Mn2Ga4O9 (Pbam)

The starting structure is that of Bi2Al4O9 (Pbam), with Bi replaced by Mn, and Al replaced by Ga.

VASP relaxed the atoms and the lattice in PBE+U, with PBE PAW potentials (O, Mn_pv, Ga_d), a 520 eV cutoff, Gaussian smearing of 0.05 eV, U = 3.9 eV on Mn d and 3×3×4 k-points along the computed cell's own vectors. r2SCAN was run once at that geometry, with no U, from the same starting spins. The spins are collinear and spin–orbit coupling is left out, so no moment has an orbital part. An atom's moment is the part within a sphere round it, so the atoms' moments needn't add up to the cell's. In a test, such moments on V to Ni lay typically 0.2 to 0.4 μB from measured ordered moments. In a test, a search of spin orders like the one below ended with antiparallel spins for three in four known antiferromagnets, and with parallel ones for seven in eight ferromagnets.

Computing times, on virtual CPUs of a shared Intel Xeon server
Method | k-points | Work | Runs | Total CPU time
PBE+U (VASP) | 3×3×4 | 1 cell of 30 atoms, relaxed | 4 | 3.5 h
r2SCAN (VASP) | 3×3×4 | 1 cell of 30 atoms, fixed geometry | 1 | 83 min
A total includes any relaxation, mostly from another method's geometry, and further runs for band edges, spin states, other properties or references, whose cells and meshes can differ.

A machine-learned potential finds that the relaxed structure, once disturbed, distorts and gains about 6 meV per atom or more. The atoms moved far, or the cell changed much in shape, as it relaxed. So its bonds may not be those of the starting structure. The PBE+U formation energy is against the pure elements, each relaxed by the same method but with no U on Mn. It includes the fitted corrections of Wang et al. (2021) that the Materials Project uses: −0.687 eV for each O and −1.668 eV for each Mn. In a test on known compounds, such values lay typically 0.05 eV per atom from measured enthalpies, and over 0.18 in one case of ten. It doesn't show whether the crystal is stable against other compounds.

The crystal is orthorhombic, Pbam (No. 55), with a = 7.466 Å, b = 8.201 Å, c = 6.614 Å. These and the sites are of the conventional cell, and the computed one has 30 atoms.

Element | Site | Position | Spin moment in PBE+U (μB) | Spin moment in r2SCAN (μB)
O | 4g | 0.4373, 0.1582, 0 | −0.09 | −0.05
O | 4h | 0.3982, 0.1253, 1/2 | 0.00 | 0.00
O | 8i | 0.2111, 0.3664, 0.2549 | −0.01 | 0.03
O | 2b | 0, 0, 1/2 | −0.02 | −0.01
Mn | 4g | 0.2012, 0.2676, 0 | 3.91 | 3.74
Ga | 4h | 0.3399, 0.3429, 1/2 | 0.02 | 0.02
Ga | 4f | 0, 1/2, 0.2757 | 0.02 | 0.02

Net spin moment of the 30-atom cell: PBE+U gives 16.00 μB, r2SCAN gives 16.00 μB
Formation energy: PBE+U gives −1.992 eV/atom
Volume: PBE+U gives 13.50 Å³ per atom

In PBE+U the state given has parallel spins, and a gap at the computed k-points. Its spins started with sizes of 5 μB on Mn. The crystal was first relaxed from a start with parallel spins, and two other patterns of signs were then tried at that geometry. The first state is the one given. The nearest other had antiparallel spins that cancel, and lay within 1 meV per atom of Mn of it, above or below. So small a difference leaves the true order open. The relaxation kept the symmetry of the atoms and their starting spins. Any distortions of under 0.02 Å were then averaged out.